Relaxed structures: RuCoSi2

Films of RuCoSi2 with (100) faces were cut to different thicknesses. Each has the bulk's composition, and bare surfaces. The in-plane lattice was held at the bulk's, and all atoms relaxed.

The (100) surface of RuCoSi2 (P21), 4.6 Å film, relaxed in PBEsol:
8
Lattice="4.5666 0 0 0 4.5611 0 0 0 16.7132" pbc="T T F"
Si 3.773 3.86 6.692
Ru 2.993 1.612 6.778
Co 0.672 0.644 7.841
Si 1.421 3.006 7.758
Co 3.931 2.924 8.872
Si 3.183 0.726 8.955
Ru 1.61 3.893 9.935
Si 0.831 1.579 10.021

The (100) surface of RuCoSi2 (P21), 13.7 Å film, spin-polarized, relaxed in PBEsol:
24
Lattice="4.5666 0 0 0 4.5611 0 0 0 25.8333" pbc="T T F"
Ru 3.025 1.69 6.725
Si 3.805 3.917 6.667
Si 1.429 2.975 7.812
Co 0.647 0.616 7.953
Si 3.048 0.749 8.8
Co 3.984 2.914 8.917
Ru 1.657 3.889 10.078
Si 0.736 1.527 10.205
Si 3.896 3.837 11.069
Ru 2.97 1.631 11.194
Co 0.649 0.623 12.422
Si 1.526 2.997 12.475
Si 3.114 0.716 13.358
Co 3.991 2.904 13.411
Ru 1.671 3.912 14.64
Si 0.745 1.556 14.765
Si 3.904 3.808 15.629
Ru 2.984 1.609 15.755
Co 0.656 0.633 16.916
Si 1.592 3.03 17.033
Co 3.993 2.896 17.88
Si 3.211 0.694 18.022
Ru 1.615 3.971 19.109
Si 0.835 1.637 19.167
